Relaxed structures: Sr2CuO2Cl2

In Sr2CuO2Cl2, every Sr atom was replaced by Ba or Pb. Each began in the structure of Sr2CuO2Cl2, and the atoms and the lattice relaxed within its symmetry.

Sr2CuO2Cl2 (I4/mmm), relaxed in r2SCAN+rVV10 (VASP):
{"group": "I4/mmm", "cell": {"a": 3.951, "c": 15.597}, "sites": [["Cl", "4e", 0, 0, 0.1839], ["Cu", "2a", 0, 0, 0], ["O", "4c", 0, 0.5, 0], ["Sr", "4e", 0, 0, 0.3918]]}

Sr2CuO2Cl2 (I4/mmm), relaxed in rev-vdW-DF2 (VASP):
{"group": "I4/mmm", "cell": {"a": 3.964, "c": 15.644}, "sites": [["Cl", "4e", 0, 0, 0.1843], ["Cu", "2a", 0, 0, 0], ["O", "4c", 0, 0.5, 0], ["Sr", "4e", 0, 0, 0.3916]]}

Sr2CuO2Cl2 (I4/mmm), relaxed in LDA (SIESTA):
{"group": "I4/mmm", "cell": {"a": 3.901, "c": 15.221}, "sites": [["Cl", "4e", 0, 0, 0.185], ["Cu", "2a", 0, 0, 0], ["O", "4c", 0, 0.5, 0], ["Sr", "4e", 0, 0, 0.3909]]}

Ba2CuO2Cl2 (I4/mmm), relaxed in r2SCAN+rVV10 (VASP):
{"group": "I4/mmm", "cell": {"a": 4.08, "c": 16.471}, "sites": [["Ba", "4e", 0, 0, 0.3892], ["Cl", "4e", 0, 0, 0.1849], ["Cu", "2a", 0, 0, 0], ["O", "4c", 0, 0.5, 0]]}

Ba2CuO2Cl2 (I4/mmm), relaxed in rev-vdW-DF2 (VASP):
{"group": "I4/mmm", "cell": {"a": 4.091, "c": 16.493}, "sites": [["Ba", "4e", 0, 0, 0.3891], ["Cl", "4e", 0, 0, 0.185], ["Cu", "2a", 0, 0, 0], ["O", "4c", 0, 0.5, 0]]}

Ba2CuO2Cl2 (I4/mmm), relaxed in LDA (SIESTA):
{"group": "I4/mmm", "cell": {"a": 4.027, "c": 16.112}, "sites": [["Ba", "4e", 0, 0, 0.3883], ["Cl", "4e", 0, 0, 0.1859], ["Cu", "2a", 0, 0, 0], ["O", "4c", 0, 0.5, 0]]}

Pb2CuO2Cl2 (I4/mmm), relaxed in r2SCAN+rVV10 (VASP):
{"group": "I4/mmm", "cell": {"a": 3.965, "c": 15.944}, "sites": [["Cl", "4e", 0, 0, 0.1807], ["Cu", "2a", 0, 0, 0], ["O", "4c", 0, 0.5, 0], ["Pb", "4e", 0, 0, 0.3925]]}

Pb2CuO2Cl2 (I4/mmm), relaxed in LDA (SIESTA):
{"group": "I4/mmm", "cell": {"a": 3.929, "c": 15.516}, "sites": [["Cl", "4e", 0, 0, 0.1826], ["Cu", "2a", 0, 0, 0], ["O", "4c", 0, 0.5, 0], ["Pb", "4e", 0, 0, 0.3909]]}

Ba2CuO2Cl2 (I4/mmm), held on the lattice of Sr2CuO2Cl2, relaxed in r2SCAN+rVV10 (VASP):
{"group": "I4/mmm", "cell": {"a": 3.951, "c": 15.597}, "sites": [["Ba", "4e", 0, 0, 0.386], ["Cl", "4e", 0, 0, 0.1882], ["Cu", "2a", 0, 0, 0], ["O", "4c", 0, 0.5, 0]]}

Ba2CuO2Cl2 (I4/mmm), held on the lattice of Sr2CuO2Cl2, relaxed in rev-vdW-DF2 (VASP):
{"group": "I4/mmm", "cell": {"a": 3.964, "c": 15.644}, "sites": [["Ba", "4e", 0, 0, 0.3859], ["Cl", "4e", 0, 0, 0.1882], ["Cu", "2a", 0, 0, 0], ["O", "4c", 0, 0.5, 0]]}

Ba2CuO2Cl2 (I4/mmm), held on the lattice of Sr2CuO2Cl2, relaxed in LDA (SIESTA):
{"group": "I4/mmm", "cell": {"a": 3.901, "c": 15.221}, "sites": [["Ba", "4e", 0, 0, 0.3853], ["Cl", "4e", 0, 0, 0.188], ["Cu", "2a", 0, 0, 0], ["O", "4c", 0, 0.5, 0]]}
